Relaxed structures: TaNbN2

A uniaxial stress strained TaNbN2 along [1-100]. Positive strain is tensile. The atoms and the rest of the lattice relaxed, so that the only stress is the imposed one.

TaNbN2 (P321), -1.5% uniaxial strain along [1-100], relaxed in PBEsol (VASP):
{"group": "C2", "cell": {"a": 8.848, "b": 5.214, "c": 5.803, "beta": 90.0}, "sites": [["N", "2a", 0, 0.3919, 0], ["N", "2b", 0, 0.3935, 0.5], ["N", "4c", 0.1963, 0.8029, 0], ["N", "4c", 0.1971, 0.802, 0.5], ["Nb", "2b", 0, 0.0014, 0.5], ["Nb", "4c", 0.167, 0.5004, 0.7492], ["Ta", "2a", 0, 0.0016, 0], ["Ta", "4c", 0.167, 0.5005, 0.2509]]}

TaNbN2 (P321), -0.75% uniaxial strain along [1-100], relaxed in PBEsol (VASP):
{"group": "C2", "cell": {"a": 8.915, "b": 5.2, "c": 5.796, "beta": 90.0}, "sites": [["N", "2a", 0, 0.3919, 0], ["N", "2b", 0, 0.3936, 0.5], ["N", "4c", 0.1962, 0.8034, 0], ["N", "4c", 0.197, 0.8025, 0.5], ["Nb", "2b", 0, 0.0008, 0.5], ["Nb", "4c", 0.1668, 0.5002, 0.7492], ["Ta", "2a", 0, 0.0008, 0], ["Ta", "4c", 0.1668, 0.5003, 0.2509]]}

TaNbN2 (P321), +0.75% uniaxial strain along [1-100], relaxed in PBEsol (VASP):
{"group": "C2", "cell": {"a": 9.05, "b": 5.172, "c": 5.782, "beta": 90.0}, "sites": [["N", "2a", 0, 0.608, 0], ["N", "2b", 0, 0.6061, 0.5], ["N", "4c", 0.1958, 0.1955, 0], ["N", "4c", 0.1967, 0.1963, 0.5], ["Nb", "2b", 0, 0.0006, 0.5], ["Nb", "4c", 0.1665, 0.5002, 0.2508], ["Ta", "2a", 0, 0.0008, 0], ["Ta", "4c", 0.1665, 0.5003, 0.7491]]}

TaNbN2 (P321), +1.5% uniaxial strain along [1-100], relaxed in PBEsol (VASP):
{"group": "C2", "cell": {"a": 9.117, "b": 5.158, "c": 5.776, "beta": 90.0}, "sites": [["N", "2a", 0, 0.6079, 0], ["N", "2b", 0, 0.6059, 0.5], ["N", "4c", 0.1956, 0.1949, 0], ["N", "4c", 0.1965, 0.1957, 0.5], ["Nb", "2b", 0, 0.0013, 0.5], ["Nb", "4c", 0.1663, 0.5005, 0.2508], ["Ta", "2a", 0, 0.0016, 0], ["Ta", "4c", 0.1664, 0.5005, 0.7491]]}

TaNbN2 (P321), +1.5% uniaxial strain along [1-100], other dimensions held, relaxed in PBEsol (VASP):
{"group": "C2", "cell": {"a": 9.117, "b": 5.186, "c": 5.789, "beta": 90.0}, "sites": [["N", "2a", 0, 0.6085, 0], ["N", "2b", 0, 0.6065, 0.5], ["N", "4c", 0.1954, 0.1949, 0], ["N", "4c", 0.1964, 0.1958, 0.5], ["Nb", "2b", 0, 0.001, 0.5], ["Nb", "4c", 0.1664, 0.5003, 0.2508], ["Ta", "2a", 0, 0.0011, 0], ["Ta", "4c", 0.1664, 0.5004, 0.7491]]}
